Relaxed structures: CoSi

The crystal structure of CoSi was changed from P213 to zinc blende, CsCl type or rocksalt. The composition was held, and the atoms and the lattice relaxed within each structure's symmetry.

CoSi (Fm-3m), unstable to distortion according to a learned potential, relaxed in PBEsol (VASP):
{"group": "Fm-3m", "cell": {"a": 4.61}, "sites": [["Co", "4a", 0, 0, 0], ["Si", "4b", 0, 0, 0.5]]}
